Relaxed structures: Ba2AuIn3

Hydrostatic pressure was applied to Ba2AuIn3. The atoms and the lattice relaxed at each pressure.

Ba2AuIn3 (Cm), relaxed in r2SCAN (our DFT code):
{"group": "Cm", "cell": {"a": 11.909, "b": 5.066, "c": 8.384, "beta": 132.37}, "sites": [["Au", "2a", 0.1187, 0.5, 0.4138], ["Ba", "2a", 0.0031, 0, 0.0035], ["Ba", "2a", 0.4051, 0.5, 0.3977], ["In", "2a", 0.1157, 0.5, 0.7956], ["In", "2a", 0.2788, 0, 0.5952], ["In", "2a", 0.2978, 0, 0.9834]]}

Ba2AuIn3 (Cm), relaxed in PBEsol (our DFT code):
{"group": "Cm", "cell": {"a": 11.622, "b": 5.049, "c": 8.243, "beta": 132.67}, "sites": [["Au", "2a", 0.1168, 0.5, 0.42], ["Ba", "2a", 0.0055, 0, 0.0018], ["Ba", "2a", 0.3992, 0.5, 0.3936], ["In", "2a", 0.1166, 0.5, 0.7886], ["In", "2a", 0.2779, 0, 0.5955], ["In", "2a", 0.3032, 0, 0.9895]]}

Ba2AuIn3 (Cm), relaxed in r2SCAN+SOC (our DFT code):
{"group": "Cm", "cell": {"a": 11.879, "b": 5.068, "c": 8.368, "beta": 132.59}, "sites": [["Au", "2a", 0.1175, 0.5, 0.4171], ["Ba", "2a", 0.0044, 0, 0.0024], ["Ba", "2a", 0.4017, 0.5, 0.3958], ["In", "2a", 0.1171, 0.5, 0.791], ["In", "2a", 0.2773, 0, 0.5952], ["In", "2a", 0.3012, 0, 0.9876]]}

Ba2AuIn3 (Cm), relaxed in MS0 (VASP):
{"group": "Cm", "cell": {"a": 11.823, "b": 5.073, "c": 8.39, "beta": 133.31}, "sites": [["Au", "2a", 0.1162, 0.5, 0.4232], ["Ba", "2a", 0.0074, 0, 0.0016], ["Ba", "2a", 0.3963, 0.5, 0.3916], ["In", "2a", 0.1176, 0.5, 0.7849], ["In", "2a", 0.276, 0, 0.5957], ["In", "2a", 0.3057, 0, 0.992]]}

Ba2AuIn3 (Cm), relaxed in HSE06 (our DFT code):
{"group": "Cm", "cell": {"a": 11.924, "b": 5.093, "c": 8.393, "beta": 132.54}, "sites": [["Au", "2a", 0.1191, 0.5, 0.4139], ["Ba", "2a", 0.0012, 0, 0.0004], ["Ba", "2a", 0.4063, 0.5, 0.3992], ["In", "2a", 0.116, 0.5, 0.7976], ["In", "2a", 0.2782, 0, 0.5938], ["In", "2a", 0.2985, 0, 0.9842]]}

Ba2AuIn3 (Cm), relaxed in LDA (SIESTA):
{"group": "Cm", "cell": {"a": 11.494, "b": 5.008, "c": 8.2, "beta": 133.5}, "sites": [["Au", "2a", 0.1178, 0.5, 0.4247], ["Ba", "2a", 0.0079, 0, 0.004], ["Ba", "2a", 0.3947, 0.5, 0.389], ["In", "2a", 0.1153, 0.5, 0.7848], ["In", "2a", 0.2801, 0, 0.5985], ["In", "2a", 0.3034, 0, 0.9882]]}

Ba2AuIn3 (Cm), at 2 GPa, relaxed in r2SCAN (our DFT code) (doubtful: two programs disagree under PBEsol):
{"group": "Cm", "cell": {"a": 11.646, "b": 5.03, "c": 8.248, "beta": 132.53}, "sites": [["Au", "2a", 0.117, 0.5, 0.4168], ["Ba", "2a", 0.0062, 0, 0.0048], ["Ba", "2a", 0.4003, 0.5, 0.394], ["In", "2a", 0.1158, 0.5, 0.7913], ["In", "2a", 0.2797, 0, 0.5969], ["In", "2a", 0.3002, 0, 0.9852]]}

Ba2AuIn3 (Cm), at 2 GPa, relaxed in PBEsol (our DFT code) (doubtful: two programs disagree under PBEsol):
{"group": "Cm", "cell": {"a": 11.416, "b": 5.005, "c": 8.179, "beta": 133.36}, "sites": [["Au", "2a", 0.1168, 0.5, 0.4237], ["Ba", "2a", 0.0101, 0, 0.0053], ["Ba", "2a", 0.3934, 0.5, 0.3884], ["In", "2a", 0.1157, 0.5, 0.7855], ["In", "2a", 0.279, 0, 0.5979], ["In", "2a", 0.3042, 0, 0.9883]]}

Ba2AuIn3 (Cm), at 2 GPa, relaxed in r2SCAN+SOC (our DFT code):
{"group": "Cm", "cell": {"a": 11.634, "b": 5.027, "c": 8.264, "beta": 132.94}, "sites": [["Au", "2a", 0.1165, 0.5, 0.4199], ["Ba", "2a", 0.0081, 0, 0.005], ["Ba", "2a", 0.3967, 0.5, 0.3914], ["In", "2a", 0.1163, 0.5, 0.7875], ["In", "2a", 0.2787, 0, 0.5975], ["In", "2a", 0.3027, 0, 0.9878]]}

Ba2AuIn3 (Cm), at 2 GPa, relaxed in LDA (SIESTA):
{"group": "Cm", "cell": {"a": 11.327, "b": 4.96, "c": 8.137, "beta": 133.95}, "sites": [["Au", "2a", 0.1176, 0.5, 0.4266], ["Ba", "2a", 0.0122, 0, 0.0079], ["Ba", "2a", 0.3904, 0.5, 0.3848], ["In", "2a", 0.1146, 0.5, 0.7833], ["In", "2a", 0.2811, 0, 0.6004], ["In", "2a", 0.3034, 0, 0.9862]]}

Ba2AuIn3 (Cm), at 4 GPa, relaxed in r2SCAN (our DFT code) (doubtful: two programs disagree under PBEsol):
{"group": "Cm", "cell": {"a": 11.454, "b": 4.999, "c": 8.221, "beta": 133.47}, "sites": [["Au", "2a", 0.1165, 0.5, 0.4227], ["Ba", "2a", 0.012, 0, 0.0085], ["Ba", "2a", 0.3925, 0.5, 0.3872], ["In", "2a", 0.1151, 0.5, 0.7855], ["In", "2a", 0.2804, 0, 0.5999], ["In", "2a", 0.3027, 0, 0.9853]]}

Ba2AuIn3 (Cm), at 4 GPa, relaxed in PBEsol (our DFT code) (doubtful: two programs disagree under PBEsol):
{"group": "Cm", "cell": {"a": 11.27, "b": 4.965, "c": 7.996, "beta": 133.26}, "sites": [["Au", "2a", 0.1863, 0, 0.5691], ["Ba", "2a", 0.0045, 0.5, 0.6216], ["Ba", "2a", 0.0061, 0, 0.9872], ["In", "2a", 0.1785, 0.5, 0.3983], ["In", "2a", 0.3204, 0, 0.0145], ["In", "2a", 0.3342, 0.5, 0.2202]]}

Ba2AuIn3 (Cm), at 4 GPa, relaxed in r2SCAN+SOC (our DFT code):
{"group": "Cm", "cell": {"a": 11.447, "b": 4.993, "c": 8.239, "beta": 133.84}, "sites": [["Au", "2a", 0.1163, 0.5, 0.4249], ["Ba", "2a", 0.0139, 0, 0.0095], ["Ba", "2a", 0.3895, 0.5, 0.3847], ["In", "2a", 0.1151, 0.5, 0.7829], ["In", "2a", 0.28, 0, 0.6005], ["In", "2a", 0.3044, 0, 0.9866]]}

Ba2AuIn3 (Cm), at 4 GPa, relaxed in LDA (SIESTA):
{"group": "Cm", "cell": {"a": 11.188, "b": 4.921, "c": 7.96, "beta": 133.51}, "sites": [["Au", "2a", 0.1876, 0, 0.5702], ["Ba", "2a", 0.0047, 0, 0.987], ["Ba", "2a", 0.0054, 0.5, 0.6211], ["In", "2a", 0.1792, 0.5, 0.3972], ["In", "2a", 0.3201, 0, 0.0162], ["In", "2a", 0.333, 0.5, 0.2192]]}

Ba2AuIn3 (Cm), at 8 GPa, relaxed in r2SCAN (our DFT code) (doubtful: two programs disagree under PBEsol):
{"group": "Cm", "cell": {"a": 11.194, "b": 4.925, "c": 7.832, "beta": 132.53}, "sites": [["Au", "2a", 0.1833, 0, 0.5673], ["Ba", "2a", 0.0047, 0.5, 0.629], ["Ba", "2a", 0.0054, 0, 0.9787], ["In", "2a", 0.1762, 0.5, 0.3938], ["In", "2a", 0.3242, 0, 0.0185], ["In", "2a", 0.3364, 0.5, 0.2235]]}

Ba2AuIn3 (Cm), at 8 GPa, relaxed in PBEsol (our DFT code) (doubtful: two programs disagree under PBEsol):
{"group": "Cm", "cell": {"a": 11.052, "b": 4.882, "c": 7.639, "beta": 132.19}, "sites": [["Au", "2a", 0.1809, 0, 0.5634], ["Ba", "2a", 0.0048, 0.5, 0.6336], ["Ba", "2a", 0.006, 0, 0.9759], ["In", "2a", 0.1757, 0.5, 0.3935], ["In", "2a", 0.3251, 0, 0.0192], ["In", "2a", 0.3375, 0.5, 0.2253]]}

Ba2AuIn3 (Cm), at 8 GPa, relaxed in r2SCAN+SOC (our DFT code):
{"group": "Cm", "cell": {"a": 11.186, "b": 4.92, "c": 7.823, "beta": 132.57}, "sites": [["Au", "2a", 0.183, 0, 0.5668], ["Ba", "2a", 0.0047, 0.5, 0.6294], ["Ba", "2a", 0.0055, 0, 0.979], ["In", "2a", 0.176, 0.5, 0.394], ["In", "2a", 0.3238, 0, 0.0175], ["In", "2a", 0.3371, 0.5, 0.2242]]}

Ba2AuIn3 (Cm), at 8 GPa, relaxed in MS0 (VASP):
{"group": "Cm", "cell": {"a": 11.143, "b": 4.902, "c": 7.737, "beta": 132.34}, "sites": [["Au", "2a", 0.1807, 0, 0.5645], ["Ba", "2a", 0.0045, 0.5, 0.6323], ["Ba", "2a", 0.0064, 0, 0.9772], ["In", "2a", 0.175, 0.5, 0.3936], ["In", "2a", 0.3246, 0, 0.0171], ["In", "2a", 0.3389, 0.5, 0.2263]]}

Ba2AuIn3 (Cm), at 8 GPa, relaxed in HSE06 (our DFT code):
{"group": "Cm", "cell": {"a": 11.143, "b": 4.931, "c": 7.887, "beta": 132.63}, "sites": [["Au", "2a", 0.1846, 0, 0.5691], ["Ba", "2a", 0.0047, 0.5, 0.6262], ["Ba", "2a", 0.0056, 0, 0.9812], ["In", "2a", 0.1772, 0.5, 0.3964], ["In", "2a", 0.3233, 0, 0.0173], ["In", "2a", 0.3348, 0.5, 0.2208]]}

Ba2AuIn3 (Cm), at 8 GPa, relaxed in LDA (SIESTA):
{"group": "Cm", "cell": {"a": 10.979, "b": 4.849, "c": 7.624, "beta": 132.39}, "sites": [["Au", "2a", 0.1819, 0, 0.5649], ["Ba", "2a", 0.0052, 0, 0.9764], ["Ba", "2a", 0.0053, 0.5, 0.6322], ["In", "2a", 0.1764, 0.5, 0.3929], ["In", "2a", 0.3252, 0, 0.0208], ["In", "2a", 0.3362, 0.5, 0.2237]]}
